Relaxed structures: Sr4SbTe2Cl

In Sr4SbTe2Cl, every Sr atom was replaced by Ca or Ba. Each began in the structure of Sr4SbTe2Cl, and the atoms and the lattice relaxed within its symmetry.

Sr4SbTe2Cl (I4/mmm), relaxed in LDA (Quantum ESPRESSO):
{"group": "I4/mmm", "cell": {"a": 6.427, "c": 12.923}, "sites": [["Cl", "2b", 0, 0, 0.5], ["Sb", "2a", 0, 0, 0], ["Sr", "4c", 0, 0.5, 0], ["Sr", "4e", 0, 0, 0.2462], ["Te", "4d", 0, 0.5, 0.25]]}

Sr4SbTe2Cl (I4/mmm), relaxed in mBEEF (VASP):
{"group": "I4/mmm", "cell": {"a": 6.637, "c": 13.515}, "sites": [["Cl", "2b", 0, 0, 0.5], ["Sb", "2a", 0, 0, 0], ["Sr", "4c", 0, 0.5, 0], ["Sr", "4e", 0, 0, 0.239], ["Te", "4d", 0, 0.5, 0.25]]}

Sr4SbTe2Cl (I4/mmm), relaxed in r2SCAN+D4 (VASP):
{"group": "I4/mmm", "cell": {"a": 6.584, "c": 13.31}, "sites": [["Cl", "2b", 0, 0, 0.5], ["Sb", "2a", 0, 0, 0], ["Sr", "4c", 0, 0.5, 0], ["Sr", "4e", 0, 0, 0.2428], ["Te", "4d", 0, 0.5, 0.25]]}

Ca4SbTe2Cl (I4/mmm), relaxed in LDA (Quantum ESPRESSO):
{"group": "I4/mmm", "cell": {"a": 6.105, "c": 12.289}, "sites": [["Ca", "4c", 0, 0.5, 0], ["Ca", "4e", 0, 0, 0.2459], ["Cl", "2b", 0, 0, 0.5], ["Sb", "2a", 0, 0, 0], ["Te", "4d", 0, 0.5, 0.25]]}

Ca4SbTe2Cl (I4/mmm), relaxed in r2SCAN+D4 (VASP):
{"group": "I4/mmm", "cell": {"a": 6.25, "c": 12.664}, "sites": [["Ca", "4c", 0, 0.5, 0], ["Ca", "4e", 0, 0, 0.2423], ["Cl", "2b", 0, 0, 0.5], ["Sb", "2a", 0, 0, 0], ["Te", "4d", 0, 0.5, 0.25]]}

Ba4SbTe2Cl (I4/mmm), relaxed in r2SCAN+D4 (VASP):
{"group": "I4/mmm", "cell": {"a": 6.943, "c": 13.957}, "sites": [["Ba", "4c", 0, 0.5, 0], ["Ba", "4e", 0, 0, 0.2444], ["Cl", "2b", 0, 0, 0.5], ["Sb", "2a", 0, 0, 0], ["Te", "4d", 0, 0.5, 0.25]]}

Ba4SbTe2Cl (I4/mmm), held on the lattice of Sr4SbTe2Cl, relaxed in HSE06 (our DFT code):
{"group": "I4/mmm", "cell": {"a": 6.596, "c": 13.387}, "sites": [["Ba", "4c", 0, 0.5, 0], ["Ba", "4e", 0, 0, 0.2499], ["Cl", "2b", 0, 0, 0.5], ["Sb", "2a", 0, 0, 0], ["Te", "4d", 0, 0.5, 0.25]]}

Ba4SbTe2Cl (I4/mmm), held on the lattice of Sr4SbTe2Cl, relaxed in PBEsol (our DFT code):
{"group": "I4/mmm", "cell": {"a": 6.512, "c": 13.137}, "sites": [["Ba", "4c", 0, 0.5, 0], ["Ba", "4e", 0, 0, 0.2532], ["Cl", "2b", 0, 0, 0.5], ["Sb", "2a", 0, 0, 0], ["Te", "4d", 0, 0.5, 0.25]]}

Ba4SbTe2Cl (I4/mmm), held on the lattice of Sr4SbTe2Cl, relaxed in r2SCAN (our DFT code):
{"group": "I4/mmm", "cell": {"a": 6.601, "c": 13.37}, "sites": [["Ba", "4c", 0, 0.5, 0], ["Ba", "4e", 0, 0, 0.2509], ["Cl", "2b", 0, 0, 0.5], ["Sb", "2a", 0, 0, 0], ["Te", "4d", 0, 0.5, 0.25]]}

Ba4SbTe2Cl (I4/mmm), held on the lattice of Sr4SbTe2Cl, relaxed in LDA (Quantum ESPRESSO):
{"group": "I4/mmm", "cell": {"a": 6.427, "c": 12.923}, "sites": [["Ba", "4c", 0, 0.5, 0], ["Ba", "4e", 0, 0, 0.2551], ["Cl", "2b", 0, 0, 0.5], ["Sb", "2a", 0, 0, 0], ["Te", "4d", 0, 0.5, 0.25]]}

Ba4SbTe2Cl (I4/mmm), held on the lattice of Sr4SbTe2Cl, relaxed in mBEEF (VASP):
{"group": "I4/mmm", "cell": {"a": 6.638, "c": 13.512}, "sites": [["Ba", "4c", 0, 0.5, 0], ["Ba", "4e", 0, 0, 0.2471], ["Cl", "2b", 0, 0, 0.5], ["Sb", "2a", 0, 0, 0], ["Te", "4d", 0, 0.5, 0.25]]}

Ba4SbTe2Cl (I4/mmm), held on the lattice of Sr4SbTe2Cl, relaxed in r2SCAN+D4 (VASP):
{"group": "I4/mmm", "cell": {"a": 6.584, "c": 13.31}, "sites": [["Ba", "4c", 0, 0.5, 0], ["Ba", "4e", 0, 0, 0.2516], ["Cl", "2b", 0, 0, 0.5], ["Sb", "2a", 0, 0, 0], ["Te", "4d", 0, 0.5, 0.25]]}
